Relaxed structures: MgTe

The outermost plane of Te on both faces of a (010) film of MgTe was replaced by S or Se. The film has 12 atoms in its cell. They relaxed, at the in-plane lattice that an earlier step gave it.

A (010) film of MgTe, about 14 Å thick, relaxed in PBEsol:
12
Lattice="6.7856 0 0 0 4.5312 0 0 0 24.3369" pbc="T T F"
Te 2.193 2.266 6.272
Mg 3.469 0 7.099
Mg 0.576 2.266 8.503
Te 5.734 0 8.696
Te 2.312 2.266 10.729
Mg 3.975 0 10.854
Mg 2.811 2.266 13.483
Te 4.474 0 13.608
Te 1.051 2.266 15.641
Mg 6.209 0 15.834
Mg 3.316 2.266 17.238
Te 4.593 0 18.065

A (010) film of MgTe, about 14 Å thick, with S for the outermost Te, relaxed in PBEsol:
12
Lattice="6.7856 0 0 0 4.5312 0 0 0 24.7916" pbc="T T F"
S 2.242 2.266 7.077
Mg 3.138 0 7.475
Te 5.618 0 8.8
Mg 0.496 2.266 8.751
Te 2.24 2.266 11.01
Mg 3.941 0 11.057
Mg 2.845 2.266 13.735
Te 4.546 0 13.782
Mg 6.29 0 16.041
Te 1.168 2.266 15.992
Mg 3.647 2.266 17.316
S 4.543 0 17.715

A (010) film of MgTe, about 14 Å thick, with Se for the outermost Te, relaxed in PBEsol:
12
Lattice="6.7856 0 0 0 4.5312 0 0 0 24.7916" pbc="T T F"
Se 2.219 2.266 6.844
Mg 3.267 0 7.42
Mg 0.528 2.266 8.744
Te 5.666 0 8.851
Te 2.271 2.266 10.986
Mg 3.957 0 11.068
Mg 2.828 2.266 13.724
Te 4.514 0 13.806
Te 1.119 2.266 15.941
Mg 6.257 0 16.047
Mg 3.519 2.266 17.372
Se 4.567 0 17.948
